Crystal record: Sr2Pt5Cd5 (Amm2)

The starting structure is that of SrAg5 (P6/mmm), with Ag replaced by equal parts of Pt and Cd in one ordered arrangement.

The DFT code relaxed the cell in PBEsol, with the DFT code's soft PAW datasets, plane waves to 420 eV, Gaussian smearing of 0.1 eV. A copy was also relaxed with the machine-learned potential PET-OMAD-S.

Computing times, on virtual CPUs of a shared Intel Xeon (Granite Rapids) server
Method | k-points | One run
PBEsol | 4×7×7 | 39 s on 4 CPUs
r2SCAN | 4×7×7 | 6.2 min on 1 CPU
PET-OMAD-S | n/a | under 1 s on 1 CPU
One run is the wall time to compute the 12-atom cell from scratch, at fixed geometry with those k-points, plus any analysis of its bands, orbitals and charges, which differs between methods.

The density of states is a broadened average over interpolated bands, and can be 20% or more from the value at the Fermi level itself. The k-mesh alone can make changes of about 3% in the density of states, so its trend here is hardly resolved.

data_Sr2Pt5Cd5
_symmetry_space_group_name_H-M 'Amm2'
_symmetry_Int_Tables_number 38
_cell_length_a 9.176
_cell_length_b 5.682
_cell_length_c 9.446
_cell_angle_alpha 90
_cell_angle_beta 90
_cell_angle_gamma 90
loop_
_atom_site_label
_atom_site_fract_x
_atom_site_fract_y
_atom_site_fract_z
Sr1 0.223 0 0.9992
Cd1 0.5 0.2536 0.2379
Cd2 0.2471 0 0.3364
Cd3 0 0 0.5097
Pt1 0.2488 0 0.6675
Pt2 0.5 0 0.4889
Pt3 0 0.2551 0.2598

Method | Formation energy (eV/atom) | Bulk modulus (GPa) | Density of states within 0.4 eV of E_F (states/eV per atom)
PBEsol | −0.471 | n/a | 0.41
PET-OMAD-S | −0.473 | 103 | n/a

At 0 K, PET-OMAD-S finds no imaginary vibration in a supercell of 48 atoms.